Relaxed structures: Cd5MgSe4Te2

A uniaxial stress strained Cd5MgSe4Te2 along [11-20]. Positive strain is tensile. Indices refer to the conventional cell of the ordered crystal (P3m1). The atoms and the rest of the lattice relaxed, so that the only stress is the imposed one.

Cd5MgSe4Te2 (P3m1), relaxed in HSE06 (VASP):
{"group": "P3m1", "cell": {"a": 4.427, "c": 21.625}, "sites": [["Cd", "1a", 0, 0, 0.4847], ["Cd", "1a", 0, 0, 0.849], ["Cd", "1c", "2/3", "1/3", 0.0106], ["Cd", "1c", "2/3", "1/3", 0.323], ["Cd", "1c", "2/3", "1/3", 0.6673], ["Mg", "1a", 0, 0, 0.1656], ["Se", "1a", 0, 0, 0.2848], ["Se", "1a", 0, 0, 0.9721], ["Se", "1c", "2/3", "1/3", 0.1338], ["Se", "1c", "2/3", "1/3", 0.4465], ["Te", "1a", 0, 0, 0.6163], ["Te", "1c", "2/3", "1/3", 0.7981]]}

Cd5MgSe4Te2 (P3m1), -0.8% uniaxial strain along [11-20], relaxed in HSE06 (VASP):
{"group": "Cm", "cell": {"a": 7.696, "b": 4.392, "c": 21.665, "beta": 90.0}, "sites": [["Cd", "2a", 0.0002, 0, 0.1508], ["Cd", "2a", 0.3334, 0, 0.6768], ["Cd", "2a", 0.3335, 0, 0.9893], ["Cd", "2a", 0.3337, 0, 0.3326], ["Cd", "2a", 0.4995, 0.5, 0.5151], ["Mg", "2a", 0.4995, 0.5, 0.8343], ["Se", "2a", 0.0016, 0, 0.7153], ["Se", "2a", 0.0017, 0, 0.0281], ["Se", "2a", 0.3314, 0, 0.5536], ["Se", "2a", 0.3316, 0, 0.8663], ["Te", "2a", 0.0021, 0, 0.3839], ["Te", "2a", 0.3317, 0, 0.2021]]}

Cd5MgSe4Te2 (P3m1), -0.8% uniaxial strain along [11-20], relaxed in PBEsol (VASP):
{"group": "Cm", "cell": {"a": 7.634, "b": 4.356, "c": 21.47, "beta": 90.0}, "sites": [["Cd", "2a", 0, 0, 0.1511], ["Cd", "2a", 0.3336, 0, 0.6764], ["Cd", "2a", 0.3336, 0, 0.9899], ["Cd", "2a", 0.3337, 0, 0.3325], ["Cd", "2a", 0.4993, 0.5, 0.5149], ["Mg", "2a", 0.4996, 0.5, 0.8347], ["Se", "2a", 0.0019, 0, 0.7146], ["Se", "2a", 0.0019, 0, 0.0284], ["Se", "2a", 0.3311, 0, 0.5531], ["Se", "2a", 0.3315, 0, 0.8667], ["Te", "2a", 0.0023, 0, 0.3838], ["Te", "2a", 0.3315, 0, 0.2023]]}

Cd5MgSe4Te2 (P3m1), -0.8% uniaxial strain along [11-20], relaxed in r2SCAN (VASP):
{"group": "Cm", "cell": {"a": 7.687, "b": 4.387, "c": 21.653, "beta": 90.0}, "sites": [["Cd", "2a", 0.0001, 0, 0.1505], ["Cd", "2a", 0.3334, 0, 0.6769], ["Cd", "2a", 0.3336, 0, 0.9892], ["Cd", "2a", 0.334, 0, 0.3325], ["Cd", "2a", 0.4992, 0.5, 0.5153], ["Mg", "2a", 0.4995, 0.5, 0.8344], ["Se", "2a", 0.0017, 0, 0.7155], ["Se", "2a", 0.0018, 0, 0.0278], ["Se", "2a", 0.3311, 0, 0.5538], ["Se", "2a", 0.3315, 0, 0.8661], ["Te", "2a", 0.0024, 0, 0.3841], ["Te", "2a", 0.3316, 0, 0.202]]}

Cd5MgSe4Te2 (P3m1), +0.8% uniaxial strain along [11-20], relaxed in HSE06 (VASP):
{"group": "Cm", "cell": {"a": 7.642, "b": 4.463, "c": 21.583, "beta": 90.0}, "sites": [["Cd", "2a", 0.0002, 0, 0.1511], ["Cd", "2a", 0.1668, 0.5, 0.6772], ["Cd", "2a", 0.1669, 0.5, 0.9896], ["Cd", "2a", 0.1671, 0.5, 0.3329], ["Cd", "2a", 0.4995, 0.5, 0.5155], ["Mg", "2a", 0.4995, 0.5, 0.8345], ["Se", "2a", 0.0016, 0, 0.7151], ["Se", "2a", 0.0017, 0, 0.0277], ["Se", "2a", 0.1647, 0.5, 0.5534], ["Se", "2a", 0.1649, 0.5, 0.866], ["Te", "2a", 0.0022, 0, 0.3836], ["Te", "2a", 0.165, 0.5, 0.2018]]}

Cd5MgSe4Te2 (P3m1), +0.8% uniaxial strain along [11-20], relaxed in PBEsol (VASP):
{"group": "Cm", "cell": {"a": 7.577, "b": 4.426, "c": 21.386, "beta": 90.01}, "sites": [["Cd", "2a", 0.167, 0.5, 0.9901], ["Cd", "2a", 0.167, 0.5, 0.6767], ["Cd", "2a", 0.1671, 0.5, 0.3328], ["Cd", "2a", 0.4992, 0.5, 0.5153], ["Cd", "2a", 0.5, 0.5, 0.1513], ["Mg", "2a", 0.4995, 0.5, 0.8349], ["Se", "2a", 0.0019, 0, 0.028], ["Se", "2a", 0.0019, 0, 0.7144], ["Se", "2a", 0.1644, 0.5, 0.5529], ["Se", "2a", 0.1647, 0.5, 0.8664], ["Te", "2a", 0.0024, 0, 0.3836], ["Te", "2a", 0.1648, 0.5, 0.2019]]}

Cd5MgSe4Te2 (P3m1), +0.8% uniaxial strain along [11-20], relaxed in r2SCAN (VASP):
{"group": "Cm", "cell": {"a": 7.63, "b": 4.457, "c": 21.572, "beta": 90.0}, "sites": [["Cd", "2a", 0.1668, 0.5, 0.6772], ["Cd", "2a", 0.167, 0.5, 0.9894], ["Cd", "2a", 0.1673, 0.5, 0.3328], ["Cd", "2a", 0.4992, 0.5, 0.5157], ["Cd", "2a", 0.5, 0.5, 0.1508], ["Mg", "2a", 0.4995, 0.5, 0.8346], ["Se", "2a", 0.0017, 0, 0.7152], ["Se", "2a", 0.0019, 0, 0.0275], ["Se", "2a", 0.1643, 0.5, 0.5536], ["Se", "2a", 0.1648, 0.5, 0.8658], ["Te", "2a", 0.0025, 0, 0.3839], ["Te", "2a", 0.1648, 0.5, 0.2017]]}

Cd5MgSe4Te2 (P3m1), +1.6% uniaxial strain along [11-20], relaxed in HSE06 (VASP):
{"group": "Cm", "cell": {"a": 7.614, "b": 4.498, "c": 21.541, "beta": 90.0}, "sites": [["Cd", "2a", 0.0002, 0, 0.1512], ["Cd", "2a", 0.167, 0.5, 0.6773], ["Cd", "2a", 0.1672, 0.5, 0.9896], ["Cd", "2a", 0.1676, 0.5, 0.3331], ["Cd", "2a", 0.4987, 0.5, 0.5157], ["Mg", "2a", 0.499, 0.5, 0.8346], ["Se", "2a", 0.0033, 0, 0.7149], ["Se", "2a", 0.0035, 0, 0.0276], ["Se", "2a", 0.1625, 0.5, 0.5533], ["Se", "2a", 0.1631, 0.5, 0.8659], ["Te", "2a", 0.0045, 0, 0.3835], ["Te", "2a", 0.1633, 0.5, 0.2016]]}

Cd5MgSe4Te2 (P3m1), +1.6% uniaxial strain along [11-20], relaxed in PBEsol (VASP):
{"group": "Cm", "cell": {"a": 7.548, "b": 4.461, "c": 21.343, "beta": 90.01}, "sites": [["Cd", "2a", 0.1675, 0.5, 0.6769], ["Cd", "2a", 0.1675, 0.5, 0.9902], ["Cd", "2a", 0.1677, 0.5, 0.333], ["Cd", "2a", 0.4984, 0.5, 0.5155], ["Cd", "2a", 0.4999, 0.5, 0.1514], ["Mg", "2a", 0.4989, 0.5, 0.835], ["Se", "2a", 0.0039, 0, 0.0278], ["Se", "2a", 0.004, 0, 0.7143], ["Se", "2a", 0.162, 0.5, 0.5528], ["Se", "2a", 0.1626, 0.5, 0.8662], ["Te", "2a", 0.0048, 0, 0.3834], ["Te", "2a", 0.1628, 0.5, 0.2018]]}

Cd5MgSe4Te2 (P3m1), +1.6% uniaxial strain along [11-20], relaxed in r2SCAN (VASP):
{"group": "Cm", "cell": {"a": 7.601, "b": 4.493, "c": 21.531, "beta": 90.0}, "sites": [["Cd", "2a", 0.1671, 0.5, 0.6774], ["Cd", "2a", 0.1675, 0.5, 0.9895], ["Cd", "2a", 0.168, 0.5, 0.333], ["Cd", "2a", 0.4981, 0.5, 0.5159], ["Cd", "2a", 0.5, 0.5, 0.1509], ["Mg", "2a", 0.499, 0.5, 0.8347], ["Se", "2a", 0.0036, 0, 0.7151], ["Se", "2a", 0.004, 0, 0.0273], ["Se", "2a", 0.1618, 0.5, 0.5535], ["Se", "2a", 0.163, 0.5, 0.8657], ["Te", "2a", 0.0051, 0, 0.3838], ["Te", "2a", 0.1629, 0.5, 0.2016]]}

Cd5MgSe4Te2 (P3m1), +1.6% uniaxial strain along [11-20], other dimensions held, relaxed in HSE06 (VASP):
{"group": "Cm", "cell": {"a": 7.668, "b": 4.498, "c": 21.625, "beta": 90.0}, "sites": [["Cd", "2a", 0.0002, 0, 0.8487], ["Cd", "2a", 0.1669, 0.5, 0.3228], ["Cd", "2a", 0.1671, 0.5, 0.0102], ["Cd", "2a", 0.1671, 0.5, 0.6669], ["Cd", "2a", 0.4992, 0.5, 0.4844], ["Mg", "2a", 0.4994, 0.5, 0.1655], ["Se", "2a", 0.0022, 0, 0.2851], ["Se", "2a", 0.0024, 0, 0.9723], ["Se", "2a", 0.1639, 0.5, 0.4467], ["Se", "2a", 0.1644, 0.5, 0.1339], ["Te", "2a", 0.0029, 0, 0.6166], ["Te", "2a", 0.1644, 0.5, 0.7984]]}

Cd5MgSe4Te2 (P3m1), +1.6% uniaxial strain along [11-20], other dimensions held, relaxed in PBEsol (VASP):
{"group": "Cm", "cell": {"a": 7.606, "b": 4.461, "c": 21.428, "beta": 90.0}, "sites": [["Cd", "2a", 0.0001, 0, 0.8484], ["Cd", "2a", 0.1671, 0.5, 0.3232], ["Cd", "2a", 0.1671, 0.5, 0.0097], ["Cd", "2a", 0.1672, 0.5, 0.667], ["Cd", "2a", 0.4991, 0.5, 0.4847], ["Mg", "2a", 0.4993, 0.5, 0.1651], ["Se", "2a", 0.0025, 0, 0.2858], ["Se", "2a", 0.0025, 0, 0.972], ["Se", "2a", 0.1638, 0.5, 0.4473], ["Se", "2a", 0.164, 0.5, 0.1335], ["Te", "2a", 0.0031, 0, 0.6167], ["Te", "2a", 0.1642, 0.5, 0.7982]]}

Cd5MgSe4Te2 (P3m1), +1.6% uniaxial strain along [11-20], other dimensions held, relaxed in r2SCAN (VASP):
{"group": "Cm", "cell": {"a": 7.659, "b": 4.493, "c": 21.614, "beta": 90.0}, "sites": [["Cd", "2a", 0.0001, 0, 0.849], ["Cd", "2a", 0.1669, 0.5, 0.3227], ["Cd", "2a", 0.1672, 0.5, 0.0104], ["Cd", "2a", 0.1674, 0.5, 0.667], ["Cd", "2a", 0.4989, 0.5, 0.4842], ["Mg", "2a", 0.4994, 0.5, 0.1654], ["Se", "2a", 0.0023, 0, 0.285], ["Se", "2a", 0.0026, 0, 0.9725], ["Se", "2a", 0.1635, 0.5, 0.4466], ["Se", "2a", 0.1643, 0.5, 0.1341], ["Te", "2a", 0.0032, 0, 0.6164], ["Te", "2a", 0.1643, 0.5, 0.7984]]}
